Relaxed structures: CaPtAuAl2

One point defect at a time was put into CaPtAuAl2: Ca vacancy; Ca-on-Au antisite; N interstitial. The perfect cell has 30 atoms. Its lattice was held, and the atoms relaxed.

CaPtAuAl2 (P4/nmm), relaxed in PBEsol:
{"group": "P4/nmm", "origin": 2, "cell": {"a": 4.282, "c": 10.446}, "sites": [["Al", "2b", 0.25, 0.75, 0.5], ["Al", "2c", 0.25, 0.25, 0.137], ["Au", "2a", 0.25, 0.75, 0], ["Ca", "2c", 0.25, 0.25, 0.7466], ["Pt", "2c", 0.25, 0.25, 0.3718]]}

A neutral Ca vacancy in CaPtAuAl2 (P4/nmm), 30-atom cell, relaxed in r2SCAN:
{"group": "Cmm2", "cell": {"a": 6.106, "b": 18.318, "c": 10.419}, "sites": [["Al", "2a", 0, 0, 0.8643], ["Al", "2b", 0, 0.5, 0.1438], ["Al", "4c", 0.25, 0.25, 0.5033], ["Al", "4e", 0, 0.1613, 0.1363], ["Al", "4e", 0, 0.3327, 0.865], ["Al", "8f", 0.2427, 0.0831, 0.4949], ["Au", "4c", 0.25, 0.25, 0.0021], ["Au", "8f", 0.2461, 0.4182, 0.9993], ["Ca", "2b", 0, 0.5, 0.7422], ["Ca", "4e", 0, 0.1662, 0.7487], ["Ca", "4e", 0, 0.3312, 0.2521], ["Pt", "2a", 0, 0, 0.6272], ["Pt", "2b", 0, 0.5, 0.3775], ["Pt", "4e", 0, 0.1699, 0.3718], ["Pt", "4e", 0, 0.3351, 0.628]]}

A neutral Ca vacancy in CaPtAuAl2 (P4/nmm), 30-atom cell, relaxed in PBEsol:
{"group": "Cmm2", "cell": {"a": 6.056, "b": 18.167, "c": 10.446}, "sites": [["Al", "2a", 0, 0, 0.8635], ["Al", "2b", 0, 0.5, 0.1433], ["Al", "4c", 0.25, 0.25, 0.5037], ["Al", "4e", 0, 0.161, 0.1372], ["Al", "4e", 0, 0.3323, 0.8644], ["Al", "8f", 0.2437, 0.0831, 0.4951], ["Au", "4c", 0.25, 0.25, 0.0031], ["Au", "8f", 0.2461, 0.418, 0.9985], ["Ca", "2b", 0, 0.5, 0.7422], ["Ca", "4e", 0, 0.1662, 0.7481], ["Ca", "4e", 0, 0.331, 0.2527], ["Pt", "2a", 0, 0, 0.6279], ["Pt", "2b", 0, 0.5, 0.376], ["Pt", "4e", 0, 0.1699, 0.3714], ["Pt", "4e", 0, 0.3352, 0.6289]]}

A neutral Ca-on-Au antisite in CaPtAuAl2 (P4/nmm), 30-atom cell, relaxed in r2SCAN:
{"group": "C222", "cell": {"a": 6.106, "b": 18.318, "c": 10.419}, "sites": [["Al", "2c", 0, 0.5, 0.5], ["Al", "2d", 0, 0, 0.5], ["Al", "4h", 0, 0.1663, 0.5], ["Al", "4h", 0, 0.335, 0.5], ["Al", "4k", 0.25, 0.25, 0.8565], ["Al", "8l", 0.2095, 0.4073, 0.1456], ["Au", "2b", 0, 0.5, 0], ["Au", "4g", 0, 0.1604, 0], ["Au", "4g", 0, 0.3233, 0], ["Ca", "2a", 0, 0, 0], ["Ca", "4k", 0.25, 0.25, 0.2605], ["Ca", "8l", 0.2402, 0.0848, 0.7371], ["Pt", "4k", 0.25, 0.25, 0.6222], ["Pt", "8l", 0.2498, 0.4171, 0.3744]]}

A neutral Ca-on-Au antisite in CaPtAuAl2 (P4/nmm), 30-atom cell, relaxed in PBEsol:
{"group": "C222", "cell": {"a": 6.056, "b": 18.167, "c": 10.446}, "sites": [["Al", "2c", 0, 0.5, 0.5], ["Al", "2d", 0, 0, 0.5], ["Al", "4h", 0, 0.1667, 0.5], ["Al", "4h", 0, 0.3344, 0.5], ["Al", "4k", 0.25, 0.25, 0.8573], ["Al", "8l", 0.2108, 0.4076, 0.1462], ["Au", "2b", 0, 0.5, 0], ["Au", "4g", 0, 0.1611, 0], ["Au", "4g", 0, 0.3243, 0], ["Ca", "2a", 0, 0, 0], ["Ca", "4k", 0.25, 0.25, 0.2604], ["Ca", "8l", 0.2397, 0.0848, 0.7365], ["Pt", "4k", 0.25, 0.25, 0.6242], ["Pt", "8l", 0.2498, 0.4169, 0.3742]]}

A neutral N interstitial in CaPtAuAl2 (P4/nmm), 30-atom cell, relaxed in r2SCAN:
31
Lattice="4.3176 4.3176 0 -8.6352 4.3176 0 0 0 10.4186" pbc="T T T"
Au -1.979 2.089 0.022
Au 0.074 4.244 0.026
Au -4.392 4.391 0.026
Au -2.338 6.546 0.022
Au 0 0 0.106
Al -4.318 2.159 1.253
Al 0.314 2.128 1.608
Al -4.632 6.507 1.608
N 2.159 2.159 1.95
Ca -2.159 4.318 2.536
Ca -6.478 4.214 2.695
Ca 2.161 4.421 2.695
Pt -4.318 2.159 3.747
Pt -0.109 2.204 4.057
Pt -4.209 6.432 4.057
Al -2.268 2.241 5.234
Al 2.159 2.159 5.25
Al -4.255 4.221 5.222
Al -0.063 4.414 5.222
Al -2.049 6.395 5.234
Al 0 0 5.251
Pt -6.439 4.267 6.451
Pt 2.122 4.368 6.451
Pt -2.159 4.318 6.664
Ca 0.016 2.235 7.726
Ca -4.334 6.401 7.726
Ca -4.318 2.159 7.913
Al -6.556 4.263 8.876
Al 2.239 4.372 8.876
Al -2.159 4.318 9.144
Au 2.159 2.159 9.978

A neutral N interstitial in CaPtAuAl2 (P4/nmm), 30-atom cell, relaxed in PBEsol:
31
Lattice="4.282 4.282 0 -8.564 4.282 0 0 0 10.446" pbc="T T T"
Au 0.071 4.224 0.015
Au -4.353 4.34 0.015
Au 0 0 0.074
Au -1.975 2.082 0.052
Au -2.307 6.482 0.052
Al -4.282 2.141 1.29
Al 0.287 2.118 1.581
Al -4.569 6.446 1.581
N 2.141 2.141 1.973
Ca -2.141 4.282 2.553
Ca -6.426 4.186 2.702
Ca 2.144 4.378 2.702
Pt -4.282 2.141 3.773
Pt -0.097 2.178 4.03
Pt -4.185 6.386 4.03
Al -2.231 2.214 5.248
Al -4.224 4.203 5.234
Al -0.058 4.361 5.234
Al -2.051 6.35 5.248
Al 0 0 5.258
Al 2.141 2.141 5.252
Pt -6.388 4.237 6.488
Pt 2.106 4.327 6.488
Pt -2.141 4.282 6.681
Ca 0.027 2.207 7.753
Ca -4.309 6.357 7.753
Ca -4.282 2.141 7.911
Al -6.492 4.213 8.913
Al 2.21 4.351 8.913
Al -2.141 4.282 9.154
Au 2.141 2.141 10.038
